Orthorhombic Fe5Ag2Pt2Ni from first principles

This crystal was modelled from Co5Pt4Ni (Pmmm) by replacing Co by Fe, then replacing 50% of the Pt by Ag in an ordered pattern.

The geometry is from PBEsol (our DFT code, 420 eV cutoff) under symmetry constraints. Single-point runs followed with the hybrid HSE06 (our DFT code). Values from the machine-learned potential PET-OMat-S follow a separate relaxation.

Computing times, on virtual CPUs of a shared AMD EPYC server
Method | k-points | One run
PBEsol (our DFT code) | 12×9×3 | 2.9 min on 1 CPU
r2SCAN (VASP) | 12×9×3 | not given
HSE06 (our DFT code) | 11×9×3 | 3.8 min on 16 CPUs
HISS (our DFT code) | 11×9×3 | 3.1 min on 16 CPUs
PET-OMat-S | n/a | under 1 s on 1 CPU
One run is the wall time to compute the 10-atom cell from scratch, at fixed geometry with those k-points, plus any analysis of its bands, orbitals and charges, which differs between methods.

HSE06 tends to make a metal's bands too wide and its moments too large, so a GGA is often nearer to measurement. Bulk Fe5Ag2Pt2Ni was computed with parallel spins. At its relaxed geometry under PBEsol, the lower of two antiparallel starts ends about 25 meV per magnetic atom higher, and no other order was tried.

Property | Method and value
Formation energy (eV/atom) | PBEsol gives 0.089, PET-OMat-S gives 0.063
Spin moment per atom (μB) | PBEsol gives 1.53, HSE06 gives 1.74
Volume per atom (Å³) | PBEsol gives 13.24, PET-OMat-S gives 13.31
Bulk modulus (GPa) | PET-OMat-S gives 137

It has no band gap in PBEsol, and the states at the Fermi level are mainly Fe d. It has none in HSE06 or HISS either.

At 0 K, PET-OMat-S finds no imaginary vibration in a supercell of 80 atoms. In PBEsol it is unstable against its elements.

The crystal is orthorhombic (Pmm2). Its primitive cell in JSON:
{"lattice_angstrom": [[-2.659, 0.0, 0.0], [0.0, -3.7501, 0.0], [0.0, 0.0, 13.2774]], "species": ["Fe", "Fe", "Fe", "Fe", "Fe", "Ni", "Ag", "Ag", "Pt", "Pt"], "fractional": [[0.0, 0.0, 0.9936], [0.0, 0.0, 0.2118], [0.0, 0.0, 0.8025], [0.0, 0.0, 0.407], [0.0, 0.0, 0.5855], [0.5, 0.5, 0.4991], [0.5, 0.5, 0.1028], [0.5, 0.5, 0.6921], [0.5, 0.5, 0.8975], [0.5, 0.5, 0.3081]]}